Relaxed structures: Si3CGe2

One point defect at a time was put into Si3CGe2: C vacancy; C-on-Si antisite (next to 4 Ge); C-on-Ge antisite. The perfect cell has 30 atoms. Its lattice was held, and the atoms relaxed.

A neutral C vacancy in Si3CGe2 (I-4m2), 30-atom cell, relaxed in PBEsol (VASP):
{"group": "I-4", "cell": {"a": 8.075, "c": 15.608}, "sites": [["C", "8g", 0.0856, 0.7959, 0.7473], ["Ge", "4f", 0, 0.5, 0.5913], ["Ge", "8g", 0.0912, 0.7976, 0.0966], ["Ge", "8g", 0.107, 0.7926, 0.4059], ["Si", "2a", 0, 0, 0], ["Si", "4e", 0, 0, 0.3156], ["Si", "8g", 0.0998, 0.3019, 0.497], ["Si", "8g", 0.1038, 0.3029, 0.8127], ["Si", "8g", 0.1063, 0.2885, 0.2021]]}

A neutral C-on-Si antisite (next to 4 Ge) in Si3CGe2 (I-4m2), 30-atom cell, relaxed in PBEsol (VASP):
{"group": "I-4", "cell": {"a": 8.075, "c": 15.608}, "sites": [["C", "2a", 0, 0, 0], ["C", "2c", 0, 0.5, 0.25], ["C", "8g", 0.1056, 0.799, 0.7495], ["Ge", "4f", 0, 0.5, 0.5933], ["Ge", "8g", 0.0883, 0.825, 0.0819], ["Ge", "8g", 0.0926, 0.7965, 0.4061], ["Si", "4e", 0, 0, 0.3119], ["Si", "8g", 0.0946, 0.2936, 0.8146], ["Si", "8g", 0.0967, 0.2958, 0.1851], ["Si", "8g", 0.1103, 0.3001, 0.501]]}

A neutral C-on-Ge antisite in Si3CGe2 (I-4m2), 30-atom cell, relaxed in PBEsol (VASP):
30
Lattice="-7.2221 3.611 0 -3.611 -7.2221 0 5.4166 1.8055 7.8041" pbc="T T T"
Si -6.899 -3.623 0.28
Si -3.934 -3.599 0.28
Ge -8.942 -3.646 1.439
Ge -1.891 -3.577 1.439
Ge -5.469 -0.083 1.421
Ge -1.753 0.083 1.421
C -5.417 -3.611 1.571
Si -5.438 -2.022 2.746
Si -1.784 2.022 2.746
Si -1.806 -5.417 2.898
Si -1.793 -1.754 2.914
Si -5.429 1.754 2.914
C -7.229 -1.892 3.847
C -3.656 -1.827 3.845
C -3.566 1.827 3.845
C 0.007 1.892 3.847
C 0 -1.806 3.885
Si -3.578 -3.556 4.89
Si 0.023 -3.649 4.858
Si -3.611 0 4.872
Si -0.023 0.038 4.858
Si -3.644 3.556 4.89
Ge -1.806 3.611 6.309
Ge -1.742 -3.54 6.418
Ge 1.782 -3.507 6.413
Ge -1.782 -0.105 6.413
Ge 1.742 -0.071 6.418
Si -5.334 -1.8 7.751
Si -1.888 1.8 7.751
Si 1.806 1.806 7.787
